Crystal record: Al3InSnO8 (Cm)

Al3InSnO8 was built from In4SnO8 (C2/m; itself made from Ga4GeO8 by substitution) by replacing 75% of the In by Al in an ordered pattern.

Method
We optimised the atoms and lattice with plane-wave r2SCAN, keeping the symmetry. We then ran the hybrid HSE06 on the result. For comparison we relaxed it with PBEsol.

Computing times, on virtual CPUs of a shared AMD EPYC server
Method | k-points | One run
r2SCAN | 8×8×8 | 3.9 min on 1 CPU
PBEsol | 8×8×8 | 2.1 min on 1 CPU
r2SCAN (second run) | 8×8×8 | 2.4 min on 1 CPU
r2SCAN0 | 4×4×4 | 2.2 min on 2 CPUs
HSE06 | 4×4×4 | 81 s on 2 CPUs
One run is the wall time to compute the 13-atom cell from scratch, at fixed geometry with those k-points, plus any analysis of its bands, orbitals and charges, which differs between methods.

Structure
Monoclinic, Cm (No. 8), with a = 12.144 Å, b = 3.090 Å, c = 9.597 Å, β = 123.1°
O 2a (0.9155, 0, 0.312), 2a (0.0969, 0, 0.682), 2a (0.4425, 0, 0.089), 2a (0.5521, 0, 0.902), 2a (0.6426, 0, 0.471), 2a (0.8143, 0, 0.771), 2a (0.1671, 0, 0.208), 2a (0.3609, 0, 0.563)
Al 2a (0.4760, 0, 0.293), 2a (0.5369, 0, 0.709), 2a (0.2328, 0, 0.638)
In 2a (0.7702, 0, 0.371)
Sn 2a (0.9921, 0, 0.990)

Properties
Band gap (eV): r2SCAN gives 3.65, HSE06 gives 4.71, PBEsol gives 2.84
Formation energy (eV/atom): r2SCAN gives −2.631, PBEsol gives −2.432
Volume per atom (Å³): r2SCAN gives 11.60, PBEsol gives 11.66
Mean static permittivity: r2SCAN gives 8.9, PBEsol gives 9.7

In r2SCAN the gap is nearly direct; the valence edge is mainly O p. r2SCAN0 typically makes a semiconductor's gap 0.7 eV too wide. The hybrid r2SCAN0 in a DFT program disagrees on the band gap, giving 5.89 eV.

Stability
At 0 K, r2SCAN finds no imaginary vibration at the zone centre. Its r2SCAN energy of mixing from In4SnO8 and Al4SnO8 in the C2/m structure is +14 meV/atom.